Orthorhombic Nb8Co3Zn from first principles

The starting structure is that of Zr8Co3Cu (C222), with Zr replaced by Nb, and Cu replaced by Zn.

Method
VASP relaxed the atoms and the lattice in PBE, with PBE PAW potentials (Co, Zn, Nb_pv), a 520 eV cutoff, Gaussian smearing of 0.1 eV and 6×6×3 k-points along the computed cell's own vectors. The spins are collinear and spin–orbit coupling is left out, so no moment has an orbital part. An atom's moment is the part within a sphere round it, so the atoms' moments needn't add up to the cell's.

Computing times, on virtual CPUs of a shared Intel Xeon server
Method | k-points | Work | Runs | Total CPU time
PBE (VASP) | 6×6×3 | 1 cell of 12 atoms, relaxed | 5 | 7.3 h
A total includes any relaxation, mostly from another method's geometry, and further runs for band edges, spin states, other properties or references, whose cells and meshes can differ.

The PBE formation energy is against the pure elements, each relaxed by the same method, and has no fitted corrections. In a test on known compounds, such values lay typically 0.05 eV per atom from measured enthalpies, and over 0.18 in one case of ten. It doesn't show whether the crystal is stable against other compounds.

Structure
The crystal is orthorhombic (C222). Its 12-atom cell in JSON:
{"lattice_angstrom": [[2.4848, -4.4261, 0.0], [2.4848, 4.4261, 0.0], [0.0, 0.0, 8.7642]], "species": ["Co", "Co", "Co", "Zn", "Nb", "Nb", "Nb", "Nb", "Nb", "Nb", "Nb", "Nb"], "fractional": [[0.0, 0.0, 0.5], [0.0, 0.0, 0.0], [0.5, 0.5, 0.5], [0.5, 0.5, 0.0], [0.0, 0.5, 0.9069], [0.5, 0.0, 0.4103], [0.0, 0.5, 0.5897], [0.5, 0.0, 0.0931], [0.3384, 0.1556, 0.7438], [0.8444, 0.6616, 0.2562], [0.6616, 0.8444, 0.7438], [0.1556, 0.3384, 0.2562]]}

Spin moments in μB, in the same order of atoms:
PBE: 0.00 0.00 0.00 0.00 0.00 0.00 0.00 0.00 0.00 0.00 0.00 0.00

Results
Net spin moment of the 12-atom cell: PBE gives 0.00 μB
Formation energy: PBE gives −0.088 eV/atom
Volume: PBE gives 16.06 Å³ per atom

In PBE the state given has no atom with a moment of 0.1 μB or more, and no gap or one of under 0.1 eV. Its spins started with sizes of 2.5 μB on Co. The crystal was first relaxed from a start with parallel spins, and two other patterns of signs were then tried at that geometry. Both ended with much the same moments as the first. An order that wasn't tried may lie lower. The relaxation kept the symmetry of the atoms and their starting spins. Any distortions of under 0.02 Å were then averaged out.